Relaxed structures: InGeO3

In InGeO3, a fraction x of the Ge atoms was replaced by Si. Every composition used one cell of 10 atoms with 2 of these sites, and the atoms and the lattice relaxed.

InGeO3 (P-31m), relaxed in r2SCAN (our DFT code):
{"group": "P-31m", "cell": {"a": 5.316, "c": 5.959}, "sites": [["Ge", "2e", 0, 0, 0.2967], ["In", "2c", "1/3", "2/3", 0], ["O", "6k", 0, 0.317, 0.1973]]}

InGeO3 (P-31m), relaxed in r2SCAN+D3(BJ)-ATM (our DFT code):
{"group": "P-31m", "cell": {"a": 5.307, "c": 5.939}, "sites": [["Ge", "2e", 0, 0, 0.297], ["In", "2c", "1/3", "2/3", 0], ["O", "6k", 0, 0.3174, 0.198]]}

InGeO3 (P-31m), relaxed in PBE0-1/3 (our DFT code):
{"group": "P-31m", "cell": {"a": 5.291, "c": 5.944}, "sites": [["Ge", "2e", 0, 0, 0.2962], ["In", "2c", "1/3", "2/3", 0], ["O", "6k", 0, 0.3158, 0.1954]]}

InGeO3 (P-31m), relaxed in WC (SIESTA):
{"group": "P-31m", "cell": {"a": 5.389, "c": 5.924}, "sites": [["Ge", "2e", 0, 0, 0.2943], ["In", "2c", "1/3", "2/3", 0], ["O", "6k", 0, 0.3216, 0.2008]]}

In2SiGeO6 (P31m), relaxed in PBEsol (VASP):
{"group": "P31m", "cell": {"a": 5.276, "c": 5.862}, "sites": [["Ge", "1a", 0, 0, 0.6884], ["In", "2b", "1/3", "2/3", 0.0016], ["O", "3c", 0, 0.3021, 0.2061], ["O", "3c", 0, 0.6808, 0.8031], ["Si", "1a", 0, 0, 0.2809]]}

In2SiGeO6 (P31m), relaxed in LDA (our DFT code):
{"group": "P31m", "cell": {"a": 5.221, "c": 5.813}, "sites": [["Ge", "1a", 0, 0, 0.6877], ["In", "2b", "1/3", "2/3", 0.0017], ["O", "3c", 0, 0.3021, 0.2051], ["O", "3c", 0, 0.681, 0.8042], ["Si", "1a", 0, 0, 0.2809]]}

In2SiGeO6 (P31m), relaxed in r2SCAN+D3(BJ)-ATM (our DFT code):
{"group": "P31m", "cell": {"a": 5.25, "c": 5.854}, "sites": [["Ge", "1a", 0, 0, 0.6873], ["In", "2b", "1/3", "2/3", 0.0016], ["O", "3c", 0, 0.3007, 0.2054], ["O", "3c", 0, 0.682, 0.8036], ["Si", "1a", 0, 0, 0.2824]]}

In2SiGeO6 (P31m), relaxed in PBE0-1/3 (our DFT code):
{"group": "P31m", "cell": {"a": 5.235, "c": 5.856}, "sites": [["Ge", "1a", 0, 0, 0.6885], ["In", "2b", "1/3", "2/3", 0.0013], ["O", "3c", 0, 0.3, 0.2031], ["O", "3c", 0, 0.6836, 0.8061], ["Si", "1a", 0, 0, 0.2815]]}

In2SiGeO6 (P31m), relaxed in HSE06 (our DFT code):
{"group": "P31m", "cell": {"a": 5.257, "c": 5.873}, "sites": [["Ge", "1a", 0, 0, 0.6884], ["In", "2b", "1/3", "2/3", 0.0012], ["O", "3c", 0, 0.3, 0.2038], ["O", "3c", 0, 0.683, 0.8056], ["Si", "1a", 0, 0, 0.2811]]}

In2SiGeO6 (P31m), relaxed in WC (SIESTA):
{"group": "P31m", "cell": {"a": 5.324, "c": 5.826}, "sites": [["Ge", "1a", 0, 0, 0.6871], ["In", "2b", "1/3", "2/3", 0.0024], ["O", "3c", 0, 0.3028, 0.2088], ["O", "3c", 0, 0.6775, 0.8014], ["Si", "1a", 0, 0, 0.2775]]}

InSiO3 (P-31m), relaxed in LDA (our DFT code):
{"group": "P-31m", "cell": {"a": 5.161, "c": 5.719}, "sites": [["In", "2c", "1/3", "2/3", 0], ["O", "6k", 0, 0.3038, 0.2044], ["Si", "2e", 0, 0, 0.2974]]}

InSiO3 (P-31m), relaxed in r2SCAN+D3(BJ)-ATM (our DFT code):
{"group": "P-31m", "cell": {"a": 5.19, "c": 5.752}, "sites": [["In", "2c", "1/3", "2/3", 0], ["O", "6k", 0, 0.3026, 0.205], ["Si", "2e", 0, 0, 0.2983]]}

InSiO3 (P-31m), relaxed in PBE0-1/3 (our DFT code):
{"group": "P-31m", "cell": {"a": 5.176, "c": 5.751}, "sites": [["In", "2c", "1/3", "2/3", 0], ["O", "6k", 0, 0.3018, 0.2026], ["Si", "2e", 0, 0, 0.2971]]}
